Relaxed structures: La3GeN

The outermost plane of La on both faces of a (100) film of La3GeN was replaced by Ce, Gd or Lu. The film has 15 atoms in its cell. They relaxed, at the in-plane lattice that an earlier step gave it.

A (100) film of La3GeN, about 10 Å thick (on the ordered crystal's own axes), relaxed in PBEsol:
15
Lattice="6.9776 0 0 0 5.0105 0 0 0 22.9451" pbc="T T F"
La 1.855 2.505 6.71
N 3.59 2.505 8.042
Ge 0.649 0 8.221
La 3.874 0 8.413
La 5.883 2.505 9.162
La 2.143 2.505 10.206
La 0 0 11.473
Ge 3.489 0 11.473
N 0 2.505 11.473
La 4.835 2.505 12.739
La 1.094 2.505 13.783
La 3.103 0 14.532
Ge 6.329 0 14.724
N 3.388 2.505 14.903
La 5.122 2.505 16.235

A (100) film of La3GeN, about 10 Å thick (on the ordered crystal's own axes), with Ce for the outermost La, spin-polarized, relaxed in PBEsol:
15
Lattice="6.9776 0 0 0 5.0105 0 0 0 22.5241" pbc="T T F"
Ce 1.855 2.505 6.583
N 3.563 2.505 7.821
Ge 0.655 0 8.019
La 3.853 0 8.179
La 5.887 2.505 8.946
La 2.142 2.505 10.008
La 0 0 11.262
Ge 3.489 0 11.262
N 0 2.505 11.262
La 4.836 2.505 12.516
La 1.091 2.505 13.578
La 3.124 0 14.345
Ge 6.322 0 14.505
N 3.415 2.505 14.703
Ce 5.122 2.505 15.941

A (100) film of La3GeN, about 10 Å thick (on the ordered crystal's own axes), with Gd for the outermost La, spin-polarized, relaxed in PBEsol:
15
Lattice="6.9776 0 0 0 5.0105 0 0 0 22.5241" pbc="T T F"
Gd 1.802 2.505 6.667
N 3.567 2.505 7.861
Ge 0.64 0 7.99
La 3.852 0 8.182
La 5.871 2.505 8.945
La 2.149 2.505 10.02
La 0 0 11.262
Ge 3.489 0 11.262
N 0 2.505 11.262
La 4.829 2.505 12.504
La 1.106 2.505 13.579
La 3.125 0 14.343
Ge 6.338 0 14.534
N 3.41 2.505 14.664
Gd 5.175 2.505 15.858

A (100) film of La3GeN, about 10 Å thick (on the ordered crystal's own axes), with Lu for the outermost La, relaxed in PBEsol:
15
Lattice="6.9776 0 0 0 5.0105 0 0 0 22.5241" pbc="T T F"
Lu 1.747 2.505 6.827
Ge 0.638 0 7.941
N 3.544 2.505 7.876
La 3.848 0 8.17
La 5.858 2.505 8.948
La 2.159 2.505 10.061
La 0 0 11.262
Ge 3.489 0 11.262
N 0 2.505 11.262
La 4.818 2.505 12.463
La 1.12 2.505 13.576
La 3.129 0 14.355
Ge 6.34 0 14.583
N 3.433 2.505 14.648
Lu 5.231 2.505 15.697
